Crystal record: Sr2GeCrO6 (P-3m1)

This crystal was built from Sr2PbMnO6 (P3m1; itself made from BaMnO3 by substitution) by replacing Pb by Ge, then replacing Mn by Cr.

How was it computed?
The DFT code relaxed the cell in PBEsol, with the DFT code's soft PAW datasets, plane waves to 420 eV, Gaussian smearing of 0.1 eV. A copy was also relaxed with the machine-learned potential SevenNet-l3i5.

Computing times, on virtual CPUs of a shared Intel Xeon (Granite Rapids) server
Method | k-points | One run
PBEsol | 6×6×6 | 36 s on 1 CPU
r2SCAN+rVV10 | 6×6×6 | 87 s on 2 CPUs
HSE03 | 4×4×4 | 93 s on 4 CPUs
SevenNet-l3i5 | n/a | under 1 s on 1 CPU
One run is the wall time to compute the 10-atom cell from scratch, at fixed geometry with those k-points, plus any analysis of its bands, orbitals and charges, which differs between methods.

A machine-learned potential finds that this structure, once disturbed, distorts and gains at least 45 meV per atom. The density of states is a broadened average over interpolated bands, and can be 20% or more from the value at the Fermi level itself. Bulk Sr2GeCrO6 was computed with parallel spins. At its relaxed geometry under PBEsol, the lower of two antiparallel starts ends within 15 meV per magnetic atom, so the true order is left open.

What does the calculation predict?
Property | PBEsol | SevenNet-l3i5
Formation energy (eV/atom) | −2.263 | n/a
Spin moment per atom (μB) | 0.20 | n/a
Volume per atom (Å³) | 12.37 | 13.06
Density of states at E_F (states/eV per atom) | 0.49 | n/a
Highest phonon at Γ (cm⁻¹) | 666 | 619

It has no band gap in PBEsol, and the states at the Fermi level are mainly Cr d and O p.

What is known of its stability?
At 0 K, PBEsol finds it unstable, with imaginary vibration at the zone centre (down to 73i cm⁻¹).

Where are the atoms?
Trigonal, P-3m1 (No. 164), with a = 5.445 Å, c = 4.819 Å
O 6i (0.1570, 0.3140, 0.251)
Cr 1a (0, 0, 0)
Sr 2d (2/3, 1/3, 0.244)
Ge 1b (0, 0, 1/2)